Orthorhombic ZnTiH6 from first principles

ZnTiH6 was derived from ZnGeH6 (Imma; itself made from AlH3 by substitution) by replacing Ge by Ti.

Method
VASP relaxed the cell in PBE, with PBE PAW potentials (H, Ti_sv, Zn), a 520 eV cutoff, Gaussian smearing of 0.1 eV. A copy was also relaxed with the machine-learned potential PET-OMat-S.

Computing times, on virtual CPUs of a shared server
Method | k-points | One run
PBE (VASP) | 6×6×6 | 4.4 min on 2 CPUs
PET-OMat-S | n/a | under 1 s on 1 CPU
One run is the wall time to compute the 16-atom cell from scratch, at fixed geometry with those k-points, plus any analysis of its bands, orbitals and charges, which differs between methods.

An atom moved by 0.9 Å as the cell relaxed, so its bonds may not be those that it was built with. The cell's proportions changed by 36% as it relaxed. A machine-learned potential finds that this structure, once disturbed, distorts and gains at least 153 meV per atom. The density of states is a broadened average over interpolated bands, and can be 20% or more from the value at the Fermi level itself. Bulk ZnTiH6 was computed with parallel spins. At its relaxed geometry under PBE, one antiparallel start ends about 25 meV per magnetic atom higher, and no other order was tried.

Properties
Property | PBE | PET-OMat-S
Formation energy (eV/atom) | 0.189 | 0.133
Spin moment per atom (μB) | 0.08 | n/a
Volume per atom (Å³) | 9.24 | 9.19
Bulk modulus (GPa) | n/a | 34
Density of states within 0.4 eV of E_F (states/eV per atom) | 0.30 | n/a

It has no band gap in PBE, and the states at the Fermi level are mainly Ti d.

Stability
At 0 K, PET-OMat-S finds it unstable, with imaginary vibration at the zone centre (down to 257i cm⁻¹). In PBE it is unstable against its elements.

Structure
Orthorhombic, Imma (No. 74), with a = 5.870 Å, b = 6.861 Å, c = 7.341 Å
H 16j (0.211, 0.524, 0.191), 4e (0, 1/4, 0.409), 4e (0, 1/4, 0.060)
Zn 4a (0, 0, 0)
Ti 4c (1/4, 1/4, 1/4)